BaCoMnGe2 (Fdd2)

The starting structure is that of BaRu2Ge2 (Fddd), with Ru replaced by equal parts of Mn and Co in one ordered arrangement.

The geometry is from PBE (420 eV cutoff) under symmetry constraints. Single-point runs followed with r2SCAN. Values from the machine-learned potential SevenNet-0 follow a separate relaxation.

Computing times, on virtual CPUs of a shared Intel Xeon (Granite Rapids) server
Method | k-points | One run
PBE | 7×7×7 | 98 s on 6 CPUs
r2SCAN | 7×7×7 | 4.8 min on 6 CPUs
SevenNet-0 | n/a | under 1 s on 1 CPU
One run is the wall time to compute the 10-atom cell from scratch, at fixed geometry with those k-points, plus any analysis of its bands, orbitals and charges, which differs between methods.

The density of states is a broadened average over interpolated bands, and can be 20% or more from the value at the Fermi level itself. The formation energy's elemental references include antiferromagnetic fcc Mn. Bulk BaCoMnGe2 was computed with parallel spins. At its relaxed geometry under PBE, one antiparallel start ends about 35 meV per magnetic atom higher, and no other order was tried.

Orthorhombic, Fdd2 (No. 43), with a = 6.424 Å, b = 10.629 Å, c = 12.255 Å
Mn 8a (0, 0, 0.8806)
Co 8a (0, 0, 0.1136)
Ge 16b (0.233, 0.0688, 0.2506)
Ba 8a (0, 0, 0.5046)

Property | Method and value
Formation energy (eV/atom) | SevenNet-0 gives −0.293
Spin moment per atom (μB) | r2SCAN gives 0.83
Volume per atom (Å³) | SevenNet-0 gives 20.85
Bulk modulus (GPa) | SevenNet-0 gives 55
Density of states at E_F (states/eV per atom) | r2SCAN gives 0.63

At 0 K, SevenNet-0 finds a vibration that is very soft or unstable.